PtCu2Ga (P4/mmm)

PtCu2Ga was modelled from RhCu2Ga (P4/mmm) by replacing Rh by Pt.

Method
We optimised the atoms and lattice with plane-wave r2SCAN in our DFT code, keeping the symmetry. For comparison we relaxed it with the hybrid HSE06 (our DFT code), PBEsol (our DFT code) and the machine-learned potential MACE-MPA-0.

Computing times, on virtual CPUs of a shared AMD EPYC server
Method | k-points | One run
r2SCAN (our DFT code) | 11×11×10 | 34 s on 1 CPU
r2SCAN (GPAW) | 11×11×10 | not given
PBEsol (our DFT code) | 11×11×10 | 26 s on 1 CPU
r2SCAN-L (VASP) | 11×11×10 | not given
SCAN (GPAW) | 11×11×10 | not given
HSE06 (our DFT code) | 9×9×8 | 40 s on 4 CPUs
MACE-MPA-0 | n/a | under 1 s on 1 CPU
One run is the wall time to compute the 4-atom cell from scratch, at fixed geometry with those k-points, plus any analysis of its bands, orbitals and charges, which differs between methods.

HSE06 tends to make a metal's bands too wide and its moments too large, so a GGA is often nearer to measurement. The density of states is a broadened average over interpolated bands, and can be 20% or more from the value at the Fermi level itself.

Structure
The crystal is tetragonal (P4/mmm). Its primitive cell in extended XYZ format, in Å:
4
Lattice="2.6184 0 2.6184 2.6184 0 -2.6184 0 3.8315 0" pbc="T T T"
Cu 1.309 1.916 -1.309
Cu 1.309 1.916 1.309
Ga 2.618 0 0
Pt 0 0 0

Properties
Property | Method and value
Formation energy (eV/atom) | r2SCAN gives −0.336, HSE06 gives −0.410, PBEsol gives −0.329, MACE-MPA-0 gives −0.332
Volume per atom (Å³) | r2SCAN gives 13.13, HSE06 gives 13.36, PBEsol gives 12.97, MACE-MPA-0 gives 13.52
Bulk modulus (GPa) | HSE06 gives 163, PBEsol gives 185, MACE-MPA-0 gives 162
Density of states at E_F (states/eV per atom) | r2SCAN gives 0.40, HSE06 gives 0.30, PBEsol gives 0.42
Shear modulus (GPa) | HSE06 gives 50, PBEsol gives 58, MACE-MPA-0 gives 53
Debye temperature from elasticity (K) | HSE06 gives 286, PBEsol gives 306, MACE-MPA-0 gives 295
Highest phonon at Γ (cm⁻¹) | r2SCAN gives 222, HSE06 gives 215, PBEsol gives 226, MACE-MPA-0 gives 195

It has no band gap in r2SCAN. It has none in HSE06 either. BLYP in the program VASP disagrees on the volume per atom, giving 14.55 Å³.

Stability
At 0 K, r2SCAN finds no imaginary vibration at the zone centre.